Relaxed structures: Cs2PdTeO6

In Cs2PdTeO6, every Pd atom was replaced by Ni or Pt. Each began in the structure of Cs2PdTeO6, and the atoms and the lattice relaxed within its symmetry.

Cs2PdTeO6 (P-3m1), relaxed in PBEsol (VASP):
{"group": "P-3m1", "cell": {"a": 6.385, "c": 5.361}, "sites": [["Cs", "2d", "1/3", "2/3", 0.1895], ["O", "6i", 0.1336, 0.2671, 0.7422], ["Pd", "1a", 0, 0, 0], ["Te", "1b", 0, 0, 0.5]]}

Cs2PdTeO6 (P-3m1), relaxed in LDA (GPAW):
{"group": "P-3m1", "cell": {"a": 6.22, "c": 5.299}, "sites": [["Cs", "2d", "1/3", "2/3", 0.1836], ["O", "6i", 0.1351, 0.2703, 0.7408], ["Pd", "1a", 0, 0, 0], ["Te", "1b", 0, 0, 0.5]]}

Cs2PdTeO6 (P-3m1), relaxed in revTPSS (VASP):
{"group": "P-3m1", "cell": {"a": 6.485, "c": 5.372}, "sites": [["Cs", "2d", "1/3", "2/3", 0.2006], ["O", "6i", 0.1325, 0.2651, 0.7398], ["Pd", "1a", 0, 0, 0], ["Te", "1b", 0, 0, 0.5]]}

Cs2PdTeO6 (P-3m1), relaxed in r2SCAN-L (VASP):
{"group": "P-3m1", "cell": {"a": 6.408, "c": 5.381}, "sites": [["Cs", "2d", "1/3", "2/3", 0.2008], ["O", "6i", 0.1338, 0.2677, 0.7379], ["Pd", "1a", 0, 0, 0], ["Te", "1b", 0, 0, 0.5]]}

Cs2PdTeO6 (P-3m1), relaxed in B3LYP (VASP):
{"group": "P-3m1", "cell": {"a": 6.626, "c": 5.396}, "sites": [["Cs", "2d", "1/3", "2/3", 0.2032], ["O", "6i", 0.1285, 0.2569, 0.7381], ["Pd", "1a", 0, 0, 0], ["Te", "1b", 0, 0, 0.5]]}

Cs2NiTeO6 (P-3m1), relaxed in PBEsol (VASP):
{"group": "P-3m1", "cell": {"a": 6.392, "c": 5.108}, "sites": [["Cs", "2d", "1/3", "2/3", 0.1862], ["Ni", "1a", 0, 0, 0], ["O", "6i", 0.1307, 0.2614, 0.7577], ["Te", "1b", 0, 0, 0.5]]}

Cs2NiTeO6 (P-3m1), relaxed in r2SCAN-L (VASP):
{"group": "P-3m1", "cell": {"a": 6.419, "c": 5.114}, "sites": [["Cs", "2d", "1/3", "2/3", 0.1992], ["Ni", "1a", 0, 0, 0], ["O", "6i", 0.1306, 0.2613, 0.755], ["Te", "1b", 0, 0, 0.5]]}

Cs2PtTeO6 (P-3m1), relaxed in PBEsol (VASP):
{"group": "P-3m1", "cell": {"a": 6.375, "c": 5.454}, "sites": [["Cs", "2d", "1/3", "2/3", 0.1883], ["O", "6i", 0.1331, 0.2661, 0.7421], ["Pt", "1a", 0, 0, 0], ["Te", "1b", 0, 0, 0.5]]}

Cs2PtTeO6 (P-3m1), relaxed in LDA (GPAW):
{"group": "P-3m1", "cell": {"a": 6.209, "c": 5.381}, "sites": [["Cs", "2d", "1/3", "2/3", 0.1805], ["O", "6i", 0.1343, 0.2685, 0.7419], ["Pt", "1a", 0, 0, 0], ["Te", "1b", 0, 0, 0.5]]}

Cs2PtTeO6 (P-3m1), relaxed in revTPSS (VASP):
{"group": "P-3m1", "cell": {"a": 6.474, "c": 5.458}, "sites": [["Cs", "2d", "1/3", "2/3", 0.1991], ["O", "6i", 0.132, 0.2641, 0.7396], ["Pt", "1a", 0, 0, 0], ["Te", "1b", 0, 0, 0.5]]}

Cs2PtTeO6 (P-3m1), relaxed in r2SCAN-L (VASP):
{"group": "P-3m1", "cell": {"a": 6.396, "c": 5.469}, "sites": [["Cs", "2d", "1/3", "2/3", 0.2004], ["O", "6i", 0.1334, 0.2669, 0.7373], ["Pt", "1a", 0, 0, 0], ["Te", "1b", 0, 0, 0.5]]}

Cs2PtTeO6 (P-3m1), relaxed in B3LYP (VASP):
{"group": "P-3m1", "cell": {"a": 6.622, "c": 5.483}, "sites": [["Cs", "2d", "1/3", "2/3", 0.2087], ["O", "6i", 0.128, 0.256, 0.7373], ["Pt", "1a", 0, 0, 0], ["Te", "1b", 0, 0, 0.5]]}

Cs2PtTeO6 (P-3m1), relaxed in HSE06 (VASP):
{"group": "P-3m1", "cell": {"a": 6.511, "c": 5.402}, "sites": [["Cs", "2d", "1/3", "2/3", 0.2076], ["O", "6i", 0.129, 0.258, 0.7378], ["Pt", "1a", 0, 0, 0], ["Te", "1b", 0, 0, 0.5]]}

Cs2NiTeO6 (P-3m1), held on the lattice of Cs2PdTeO6, relaxed in r2SCAN (VASP) (doubtful: two programs disagree under PBEsol):
{"group": "P-3m1", "cell": {"a": 6.44, "c": 5.35}, "sites": [["Cs", "2d", "1/3", "2/3", 0.1796], ["Ni", "1a", 0, 0, 0], ["O", "6i", 0.1278, 0.2557, 0.7526], ["Te", "1b", 0, 0, 0.5]]}

Cs2NiTeO6 (P-3m1), held on the lattice of Cs2PdTeO6, relaxed in PBEsol (VASP) (doubtful: two programs disagree under PBEsol):
{"group": "P-3m1", "cell": {"a": 6.385, "c": 5.361}, "sites": [["Cs", "2d", "1/3", "2/3", 0.167], ["Ni", "1a", 0, 0, 0], ["O", "6i", 0.1292, 0.2583, 0.7564], ["Te", "1b", 0, 0, 0.5]]}

Cs2NiTeO6 (P-3m1), held on the lattice of Cs2PdTeO6, relaxed in r2SCAN-L (VASP):
{"group": "P-3m1", "cell": {"a": 6.408, "c": 5.381}, "sites": [["Cs", "2d", "1/3", "2/3", 0.1803], ["Ni", "1a", 0, 0, 0], ["O", "6i", 0.1293, 0.2585, 0.753], ["Te", "1b", 0, 0, 0.5]]}

Cs2NiTeO6 (P-3m1), held on the lattice of Cs2PdTeO6, relaxed in HSE06 (VASP):
{"group": "P-3m1", "cell": {"a": 6.518, "c": 5.317}, "sites": [["Cs", "2d", "1/3", "2/3", 0.1765], ["Ni", "1a", 0, 0, 0], ["O", "6i", 0.1253, 0.2506, 0.7528], ["Te", "1b", 0, 0, 0.5]]}
